Relaxed structures: Co2PtPdSi2

One point defect at a time was put into Co2PtPdSi2: Si vacancy (next to 4 Co, 1 Pd and 4 Pt); Pd-on-Si antisite (next to 4 Co, 4 Pd and 1 Pt). The perfect cell has 24 atoms. Its lattice was held, and the atoms relaxed.

Co2PtPdSi2 (P4mm), relaxed in PBEsol (VASP):
{"group": "P4mm", "cell": {"a": 3.528, "c": 5.977}, "sites": [["Co", "2c", 0, 0.5, 0], ["Pd", "1a", 0, 0, 0.6317], ["Pt", "1b", 0.5, 0.5, 0.3652], ["Si", "1a", 0, 0, 0.2352], ["Si", "1b", 0.5, 0.5, 0.7645]]}

Co2PtPdSi2 (P4mm), relaxed in optPBE-vdW (VASP):
{"group": "P4mm", "cell": {"a": 3.599, "c": 6.033}, "sites": [["Co", "2c", 0, 0.5, 0], ["Pd", "1a", 0, 0, 0.6302], ["Pt", "1b", 0.5, 0.5, 0.3671], ["Si", "1a", 0, 0, 0.2328], ["Si", "1b", 0.5, 0.5, 0.7667]]}

A neutral Si vacancy (next to 4 Co, 1 Pd and 4 Pt) in Co2PtPdSi2 (P4mm), 24-atom cell, spin-polarized, relaxed in PBEsol (VASP):
{"group": "I4mm", "cell": {"a": 7.056, "c": 11.953}, "sites": [["Co", "8d", 0, 0.2327, 0.4939], ["Co", "8d", 0, 0.2544, 0.0013], ["Pd", "2a", 0, 0, 0.1854], ["Pd", "2a", 0, 0, 0.6814], ["Pd", "4b", 0, 0.5, 0.1827], ["Pt", "8c", 0.2479, 0.2479, 0.8206], ["Si", "2a", 0, 0, 0.8833], ["Si", "4b", 0, 0.5, 0.3811], ["Si", "8c", 0.2477, 0.2477, 0.1209]]}

A neutral Si vacancy (next to 4 Co, 1 Pd and 4 Pt) in Co2PtPdSi2 (P4mm), 24-atom cell, spin-polarized, relaxed in optPBE-vdW (VASP):
{"group": "I4mm", "cell": {"a": 7.198, "c": 12.066}, "sites": [["Co", "8d", 0, 0.2323, 0.4938], ["Co", "8d", 0, 0.2541, 0.0017], ["Pd", "2a", 0, 0, 0.187], ["Pd", "2a", 0, 0, 0.6816], ["Pd", "4b", 0, 0.5, 0.1833], ["Pt", "8c", 0.2471, 0.2471, 0.8196], ["Si", "2a", 0, 0, 0.8843], ["Si", "4b", 0, 0.5, 0.3822], ["Si", "8c", 0.2476, 0.2476, 0.1202]]}

A neutral Pd-on-Si antisite (next to 4 Co, 4 Pd and 1 Pt) in Co2PtPdSi2 (P4mm), 24-atom cell, spin-polarized, relaxed in PBEsol (VASP):
{"group": "I4mm", "cell": {"a": 7.056, "c": 11.953}, "sites": [["Co", "8d", 0, 0.2473, 0.2457], ["Co", "8d", 0, 0.2566, 0.7495], ["Pd", "2a", 0, 0, 0.3876], ["Pd", "8c", 0.2362, 0.2362, 0.9316], ["Pt", "2a", 0, 0, 0.0691], ["Pt", "2a", 0, 0, 0.5946], ["Pt", "4b", 0, 0.5, 0.0678], ["Si", "2a", 0, 0, 0.8635], ["Si", "4b", 0, 0.5, 0.3692], ["Si", "8c", 0.2492, 0.2492, 0.6277]]}

A neutral Pd-on-Si antisite (next to 4 Co, 4 Pd and 1 Pt) in Co2PtPdSi2 (P4mm), 24-atom cell, spin-polarized, relaxed in optPBE-vdW (VASP):
{"group": "I4mm", "cell": {"a": 7.198, "c": 12.066}, "sites": [["Co", "8d", 0, 0.2479, 0.2448], ["Co", "8d", 0, 0.2564, 0.7501], ["Pd", "2a", 0, 0, 0.3866], ["Pd", "8c", 0.2366, 0.2366, 0.9322], ["Pt", "2a", 0, 0, 0.0689], ["Pt", "2a", 0, 0, 0.5952], ["Pt", "4b", 0, 0.5, 0.0668], ["Si", "2a", 0, 0, 0.8636], ["Si", "4b", 0, 0.5, 0.3683], ["Si", "8c", 0.2485, 0.2485, 0.6285]]}
